Computed properties of Ag3Co (Imm2)

Ag3Co was modelled from Ru3Co (Imm2; itself made from Ru by substitution) by replacing Ru by Ag.

The geometry is from PBEsol (VASP, 500 eV cutoff) under symmetry constraints. Single-point runs followed with revTPSS (VASP). Values from the machine-learned potential MACE-MPA-0 follow a separate relaxation.

Computing times, on virtual CPUs of a shared server
Method | k-points | One run
PBEsol (VASP) | 13×13×13 | 3.1 min on 4 CPUs
revTPSS (VASP) | 13×13×13 | 5.1 min on 12 CPUs
MACE-MPA-0 | n/a | under 1 s on 1 CPU
One run is the wall time to compute the 4-atom cell from scratch, at fixed geometry with those k-points, plus any analysis of its bands, orbitals and charges, which differs between methods.

A machine-learned potential finds that this structure, once disturbed, distorts and gains at least 6 meV per atom. The density of states is a broadened average over interpolated bands, and can be 20% or more from the value at the Fermi level itself. Bulk Ag3Co was computed with parallel spins. At its relaxed geometry under PBEsol, the lower of two antiparallel starts ends about 15 meV per magnetic atom higher, and no other order was tried.

The crystal is orthorhombic (Imm2). Its primitive cell in fractional coordinates:
a, b, c = 2.737, 4.842, 5.366 Å; α, β, γ = 63.18°, 104.78°, 90°
Co 0.5 0.1649 0
Ag 0.7591 0.5701 0.5181
Ag 0.2409 0.0882 0.4819
Ag 0 0.6768 0

Formation energy (eV/atom): PBEsol gives 0.328, MACE-MPA-0 gives 0.314
Spin moment per atom (μB): PBEsol gives 0.40, revTPSS gives 0.48
Volume per atom (Å³): PBEsol gives 15.21, MACE-MPA-0 gives 16.42
Bulk modulus (GPa): MACE-MPA-0 gives 101
Density of states at E_F (states/eV per atom): PBEsol gives 1.02, revTPSS gives 0.62

It has no band gap in PBEsol, and the states at the Fermi level are mainly Co d. Local-orbital PBE in the program CP2K has no result, as it didn't converge within the allowed steps.

At 0 K, MACE-MPA-0 finds it unstable, with imaginary vibration in a supercell of 64 atoms (down to 107i cm⁻¹). In PBEsol it is unstable against its elements.